Monoclinic V2NbMoO8 from first principles

The starting structure is that of VO2 (P4_2/mnm), with 1/4 of the V replaced by Nb and 1/4 of the V replaced by Mo in one ordered arrangement.

Method
VASP relaxed the cell in PBE, with PBE PAW potentials (O, V_sv, Nb_sv, Mo_sv), a 520 eV cutoff, Gaussian smearing of 0.1 eV. That geometry also served for r2SCAN (VASP). A copy was also relaxed with the machine-learned potential PET-OMat-S.

Computing times, on virtual CPUs of a shared server
Method | k-points | One run
PBE (VASP) | 7×11×3 | 3.3 min on 12 CPUs
r2SCAN (VASP) | 7×11×3 | 6.8 min on 12 CPUs
PET-OMat-S | n/a | under 1 s on 1 CPU
One run is the wall time to compute the 12-atom cell from scratch, at fixed geometry with those k-points, plus any analysis of its bands, orbitals and charges, which differs between methods.

The density of states is a broadened average over interpolated bands, and can be 20% or more from the value at the Fermi level itself. PBE often misses the gap of magnetic compounds like this one. The spins were started parallel, and another order may lie lower.

Structure
The crystal is monoclinic (Pm). Its primitive cell in POSCAR format:
V2NbMoO8
1.0
4.7423 0 -0.0024
0 2.9319 0
-0.0048 0 9.4737
O V Nb Mo
8 2 1 1
Direct
0.2974 0 0.1458
0.7019 0 0.3527
0.8037 0.5 0.0967
0.1971 0.5 0.3969
0.2933 0 0.6529
0.6972 0 0.8518
0.7821 0.5 0.6039
0.1973 0.5 0.8974
0.998 0 0.9849
0.5019 0.5 0.7628
0.5145 0.5 0.2391
0.0155 0 0.5152

Properties
Method | Formation energy (eV/atom) | Spin moment per atom (μB) | Volume per atom (Å³) | Density of states within 0.4 eV of E_F (states/eV per atom)
PBE | −2.313 | 0.33 | 10.98 | 0.50
PET-OMat-S | n/a | n/a | 11.41 | n/a
r2SCAN | n/a | 0.34 | n/a | 0.40

It has no band gap in PBE, and the states at the Fermi level are mainly V d and Mo d.

Stability
At 0 K, PET-OMat-S finds it unstable, with imaginary vibration at the zone centre (down to 254i cm⁻¹).